Relaxed structures: AgAlS2

In AgAlS2, every Ag atom was replaced by Li, Na, Cu or Au. Each began in the structure of AgAlS2, and the atoms and the lattice relaxed within its symmetry.

AgAlS2 (R3m), unstable to distortion according to a learned potential, relaxed in LAK (VASP):
{"group": "R3m", "cell": {"a": 3.541, "c": 21.096}, "sites": [["Ag", "3a", 0, 0, 0.0011], ["Al", "3a", 0, 0, 0.8436], ["S", "3a", 0, 0, 0.1179], ["S", "3a", 0, 0, 0.5751]]}

LiAlS2 (R3m), relaxed in HSE06 (VASP):
{"group": "R3m", "cell": {"a": 3.507, "c": 19.284}, "sites": [["Al", "3a", 0, 0, 0.8446], ["Li", "3a", 0, 0, 0.9918], ["S", "3a", 0, 0, 0.1149], ["S", "3a", 0, 0, 0.5863]]}

LiAlS2 (R3m), relaxed in PBEsol (VASP):
{"group": "R3m", "cell": {"a": 3.498, "c": 19.306}, "sites": [["Al", "3a", 0, 0, 0.1552], ["Li", "3a", 0, 0, 0.0081], ["S", "3a", 0, 0, 0.4135], ["S", "3a", 0, 0, 0.8855]]}

LiAlS2 (R3m), relaxed in r2SCAN (VASP):
{"group": "R3m", "cell": {"a": 3.514, "c": 19.304}, "sites": [["Al", "3a", 0, 0, 0.8446], ["Li", "3a", 0, 0, 0.9916], ["S", "3a", 0, 0, 0.1149], ["S", "3a", 0, 0, 0.5866]]}

LiAlS2 (R3m), relaxed in LDA (GPAW):
{"group": "R3m", "cell": {"a": 3.474, "c": 19.133}, "sites": [["Al", "3a", 0, 0, 0.1552], ["Li", "3a", 0, 0, 0.0081], ["S", "3a", 0, 0, 0.4133], ["S", "3a", 0, 0, 0.8857]]}

NaAlS2 (R3m), unstable to distortion according to a learned potential, relaxed in HSE06 (VASP):
{"group": "R3m", "cell": {"a": 3.562, "c": 21.297}, "sites": [["Al", "3a", 0, 0, 0.8448], ["Na", "3a", 0, 0, 0.9956], ["S", "3a", 0, 0, 0.1206], ["S", "3a", 0, 0, 0.5767]]}

NaAlS2 (R3m), unstable to distortion according to a learned potential, relaxed in PBEsol (VASP):
{"group": "R3m", "cell": {"a": 3.553, "c": 21.311}, "sites": [["Al", "3a", 0, 0, 0.8448], ["Na", "3a", 0, 0, 0.9958], ["S", "3a", 0, 0, 0.1202], ["S", "3a", 0, 0, 0.5768]]}

NaAlS2 (R3m), unstable to distortion according to a learned potential, relaxed in r2SCAN (VASP):
{"group": "R3m", "cell": {"a": 3.565, "c": 21.275}, "sites": [["Al", "3a", 0, 0, 0.8448], ["Na", "3a", 0, 0, 0.9954], ["S", "3a", 0, 0, 0.1204], ["S", "3a", 0, 0, 0.5772]]}

NaAlS2 (R3m), unstable to distortion according to a learned potential, relaxed in LDA (GPAW):
{"group": "R3m", "cell": {"a": 3.523, "c": 21.046}, "sites": [["Al", "3a", 0, 0, 0.1552], ["Na", "3a", 0, 0, 0.0043], ["S", "3a", 0, 0, 0.4226], ["S", "3a", 0, 0, 0.8802]]}

CuAlS2 (R3m), relaxed in HSE06 (VASP):
{"group": "R3m", "cell": {"a": 3.553, "c": 18.252}, "sites": [["Al", "3a", 0, 0, 0.8443], ["Cu", "3a", 0, 0, 0.9902], ["S", "3a", 0, 0, 0.113], ["S", "3a", 0, 0, 0.5902]]}

CuAlS2 (R3m), relaxed in PBEsol (VASP):
{"group": "R3m", "cell": {"a": 3.576, "c": 17.709}, "sites": [["Al", "3a", 0, 0, 0.1559], ["Cu", "3a", 0, 0, 0.0135], ["S", "3a", 0, 0, 0.4051], ["S", "3a", 0, 0, 0.8879]]}

CuAlS2 (R3m), relaxed in r2SCAN (VASP):
{"group": "R3m", "cell": {"a": 3.583, "c": 17.851}, "sites": [["Al", "3a", 0, 0, 0.8441], ["Cu", "3a", 0, 0, 0.9872], ["S", "3a", 0, 0, 0.1126], ["S", "3a", 0, 0, 0.5939]]}

CuAlS2 (R3m), relaxed in LDA (GPAW):
{"group": "R3m", "cell": {"a": 3.558, "c": 17.496}, "sites": [["Al", "3a", 0, 0, 0.844], ["Cu", "3a", 0, 0, 0.986], ["S", "3a", 0, 0, 0.1119], ["S", "3a", 0, 0, 0.5958]]}

AuAlS2 (R3m), unstable to distortion according to a learned potential, relaxed in HSE06 (VASP) (doubtful: two programs disagree under PBEsol):
{"group": "R3m", "cell": {"a": 3.504, "c": 20.562}, "sites": [["Al", "3a", 0, 0, 0.8431], ["Au", "3a", 0, 0, 0.0032], ["S", "3a", 0, 0, 0.1156], ["S", "3a", 0, 0, 0.5758]]}

AuAlS2 (R3m), unstable to distortion according to a learned potential, relaxed in PBEsol (VASP) (doubtful: two programs disagree under PBEsol):
{"group": "R3m", "cell": {"a": 3.488, "c": 20.313}, "sites": [["Al", "3a", 0, 0, 0.8433], ["Au", "3a", 0, 0, 0.0019], ["S", "3a", 0, 0, 0.1148], ["S", "3a", 0, 0, 0.5777]]}

AuAlS2 (R3m), unstable to distortion according to a learned potential, relaxed in r2SCAN (VASP) (doubtful: two programs disagree under PBEsol):
{"group": "R3m", "cell": {"a": 3.5, "c": 20.652}, "sites": [["Al", "3a", 0, 0, 0.843], ["Au", "3a", 0, 0, 0.004], ["S", "3a", 0, 0, 0.1153], ["S", "3a", 0, 0, 0.5754]]}

AuAlS2 (R3m), unstable to distortion according to a learned potential, relaxed in LDA (GPAW):
{"group": "R3m", "cell": {"a": 3.462, "c": 20.237}, "sites": [["Al", "3a", 0, 0, 0.8434], ["Au", "3a", 0, 0, 0.0016], ["S", "3a", 0, 0, 0.115], ["S", "3a", 0, 0, 0.5778]]}

AuAlS2 (R3m), unstable to distortion according to a learned potential, relaxed in LAK (VASP):
{"group": "R3m", "cell": {"a": 3.534, "c": 21.194}, "sites": [["Al", "3a", 0, 0, 0.8426], ["Au", "3a", 0, 0, 0.007], ["S", "3a", 0, 0, 0.1162], ["S", "3a", 0, 0, 0.5718]]}

NaAlS2 (R3m), held on the lattice of AgAlS2, relaxed in HSE06 (VASP):
{"group": "R3m", "cell": {"a": 3.519, "c": 20.648}, "sites": [["Al", "3a", 0, 0, 0.8447], ["Na", "3a", 0, 0, 0.9957], ["S", "3a", 0, 0, 0.1194], ["S", "3a", 0, 0, 0.5779]]}

NaAlS2 (R3m), held on the lattice of AgAlS2, relaxed in PBEsol (VASP):
{"group": "R3m", "cell": {"a": 3.501, "c": 20.325}, "sites": [["Al", "3a", 0, 0, 0.1553], ["Na", "3a", 0, 0, 0.0044], ["S", "3a", 0, 0, 0.4214], ["S", "3a", 0, 0, 0.8813]]}

NaAlS2 (R3m), held on the lattice of AgAlS2, relaxed in r2SCAN (VASP):
{"group": "R3m", "cell": {"a": 3.513, "c": 20.651}, "sites": [["Al", "3a", 0, 0, 0.8447], ["Na", "3a", 0, 0, 0.9956], ["S", "3a", 0, 0, 0.1191], ["S", "3a", 0, 0, 0.5783]]}

NaAlS2 (R3m), held on the lattice of AgAlS2, relaxed in LDA (GPAW):
{"group": "R3m", "cell": {"a": 3.475, "c": 20.095}, "sites": [["Al", "3a", 0, 0, 0.1553], ["Na", "3a", 0, 0, 0.0046], ["S", "3a", 0, 0, 0.4209], ["S", "3a", 0, 0, 0.8816]]}
